Relaxed structures: Na2PdC2

Biaxial strain was applied to Na2PdC2 in the (0001) plane. Positive strain is tensile. Indices refer to the conventional cell of the ordered crystal (P-3m1). The atoms and the rest of the lattice relaxed, so that the only stress is the imposed one.

Na2PdC2 (P-3m1), relaxed in PBE (GPAW):
{"group": "P-3m1", "cell": {"a": 4.499, "c": 5.265}, "sites": [["C", "2c", 0, 0, 0.3795], ["Na", "2d", "1/3", "2/3", 0.7203], ["Pd", "1a", 0, 0, 0]]}

Na2PdC2 (P-3m1), -2% biaxial strain in the (0001) plane, relaxed in PBEsol (VASP):
{"group": "P-3m1", "cell": {"a": 4.37, "c": 5.221}, "sites": [["C", "2c", 0, 0, 0.3785], ["Na", "2d", "1/3", "2/3", 0.7181], ["Pd", "1a", 0, 0, 0]]}

Na2PdC2 (P-3m1), -2% biaxial strain in the (0001) plane, relaxed in PBE (GPAW):
{"group": "P-3m1", "cell": {"a": 4.409, "c": 5.276}, "sites": [["C", "2c", 0, 0, 0.3799], ["Na", "2d", "1/3", "2/3", 0.7184], ["Pd", "1a", 0, 0, 0]]}

Na2PdC2 (P-3m1), -1% biaxial strain in the (0001) plane, relaxed in PBEsol (VASP):
{"group": "P-3m1", "cell": {"a": 4.414, "c": 5.216}, "sites": [["C", "2c", 0, 0, 0.3784], ["Na", "2d", "1/3", "2/3", 0.7191], ["Pd", "1a", 0, 0, 0]]}

Na2PdC2 (P-3m1), -1% biaxial strain in the (0001) plane, relaxed in PBE (GPAW):
{"group": "P-3m1", "cell": {"a": 4.454, "c": 5.27}, "sites": [["C", "2c", 0, 0, 0.3797], ["Na", "2d", "1/3", "2/3", 0.7193], ["Pd", "1a", 0, 0, 0]]}

Na2PdC2 (P-3m1), +1% biaxial strain in the (0001) plane, relaxed in PBEsol (VASP):
{"group": "P-3m1", "cell": {"a": 4.503, "c": 5.206}, "sites": [["C", "2c", 0, 0, 0.378], ["Na", "2d", "1/3", "2/3", 0.7212], ["Pd", "1a", 0, 0, 0]]}

Na2PdC2 (P-3m1), +1% biaxial strain in the (0001) plane, relaxed in PBE (GPAW):
{"group": "P-3m1", "cell": {"a": 4.544, "c": 5.26}, "sites": [["C", "2c", 0, 0, 0.3794], ["Na", "2d", "1/3", "2/3", 0.7214], ["Pd", "1a", 0, 0, 0]]}

Na2PdC2 (P-3m1), +2% biaxial strain in the (0001) plane, relaxed in PBEsol (VASP):
{"group": "P-3m1", "cell": {"a": 4.548, "c": 5.202}, "sites": [["C", "2c", 0, 0, 0.3779], ["Na", "2d", "1/3", "2/3", 0.7222], ["Pd", "1a", 0, 0, 0]]}

Na2PdC2 (P-3m1), +2% biaxial strain in the (0001) plane, relaxed in PBE (GPAW):
{"group": "P-3m1", "cell": {"a": 4.589, "c": 5.256}, "sites": [["C", "2c", 0, 0, 0.3792], ["Na", "2d", "1/3", "2/3", 0.7225], ["Pd", "1a", 0, 0, 0]]}

Na2PdC2 (P-3m1), +2% biaxial strain in the (0001) plane, other dimensions held, relaxed in PBEsol (VASP):
{"group": "P-3m1", "cell": {"a": 4.548, "c": 5.211}, "sites": [["C", "2c", 0, 0, 0.378], ["Na", "2d", "1/3", "2/3", 0.7222], ["Pd", "1a", 0, 0, 0]]}

Na2PdC2 (P-3m1), +2% biaxial strain in the (0001) plane, other dimensions held, relaxed in PBE (GPAW):
{"group": "P-3m1", "cell": {"a": 4.589, "c": 5.265}, "sites": [["C", "2c", 0, 0, 0.3794], ["Na", "2d", "1/3", "2/3", 0.7225], ["Pd", "1a", 0, 0, 0]]}
